Relaxed structures: FeCoB2

A uniaxial stress strained FeCoB2 along [100]. Positive strain is tensile. Indices refer to the conventional cell of the ordered crystal (Amm2). The atoms and the rest of the lattice relaxed, so that the only stress is the imposed one.

FeCoB2 (Amm2), -2% uniaxial strain along [100], spin-polarized, relaxed in PBE (VASP):
{"group": "Amm2", "cell": {"a": 2.942, "b": 2.896, "c": 7.353}, "sites": [["B", "2a", 0, 0, 0.4266], ["B", "2b", 0.5, 0, 0.5716], ["Co", "2b", 0.5, 0, 0.8615], ["Fe", "2a", 0, 0, 0.1402]]}

FeCoB2 (Amm2), -1% uniaxial strain along [100], spin-polarized, relaxed in PBE (VASP):
{"group": "Amm2", "cell": {"a": 2.972, "b": 2.883, "c": 7.331}, "sites": [["B", "2a", 0, 0, 0.4268], ["B", "2b", 0.5, 0, 0.5715], ["Co", "2b", 0.5, 0, 0.8616], ["Fe", "2a", 0, 0, 0.1401]]}

FeCoB2 (Amm2), +1% uniaxial strain along [100], spin-polarized, relaxed in PBE (VASP):
{"group": "Amm2", "cell": {"a": 3.032, "b": 2.854, "c": 7.292}, "sites": [["B", "2a", 0, 0, 0.427], ["B", "2b", 0.5, 0, 0.5715], ["Co", "2b", 0.5, 0, 0.8616], ["Fe", "2a", 0, 0, 0.1399]]}

FeCoB2 (Amm2), +2% uniaxial strain along [100], spin-polarized, relaxed in PBE (VASP):
{"group": "Amm2", "cell": {"a": 3.062, "b": 2.838, "c": 7.275}, "sites": [["B", "2a", 0, 0, 0.4269], ["B", "2b", 0.5, 0, 0.5718], ["Co", "2b", 0.5, 0, 0.8616], ["Fe", "2a", 0, 0, 0.1397]]}

FeCoB2 (Amm2), +2% uniaxial strain along [100], other dimensions held, spin-polarized, relaxed in PBE (VASP):
{"group": "Amm2", "cell": {"a": 3.062, "b": 2.869, "c": 7.311}, "sites": [["B", "2a", 0, 0, 0.4272], ["B", "2b", 0.5, 0, 0.5712], ["Co", "2b", 0.5, 0, 0.8618], ["Fe", "2a", 0, 0, 0.1397]]}
